Relaxed structures: InN

Biaxial strain was applied to InN in the (001) plane. Positive strain is tensile. The atoms and the rest of the lattice relaxed, so that the only stress is the imposed one.

InN (F-43m), -1.5% biaxial strain in the (001) plane, relaxed in PBE (VASP):
{"group": "I-4m2", "cell": {"a": 3.519, "c": 5.147}, "sites": [["In", "2a", 0, 0, 0], ["N", "2d", 0, 0.5, 0.75]]}

InN (F-43m), -3% biaxial strain in the (001) plane, relaxed in PBE (VASP):
{"group": "I-4m2", "cell": {"a": 3.465, "c": 5.238}, "sites": [["In", "2a", 0, 0, 0], ["N", "2d", 0, 0.5, 0.75]]}

InN (F-43m), -4.5% biaxial strain in the (001) plane, relaxed in PBE (VASP):
{"group": "I-4m2", "cell": {"a": 3.411, "c": 5.325}, "sites": [["In", "2a", 0, 0, 0], ["N", "2d", 0, 0.5, 0.75]]}

InN (F-43m), -4.5% biaxial strain in the (001) plane, other dimensions held, relaxed in PBE (VASP):
{"group": "I-4m2", "cell": {"a": 3.411, "c": 5.052}, "sites": [["In", "2a", 0, 0, 0], ["N", "2d", 0, 0.5, 0.75]]}
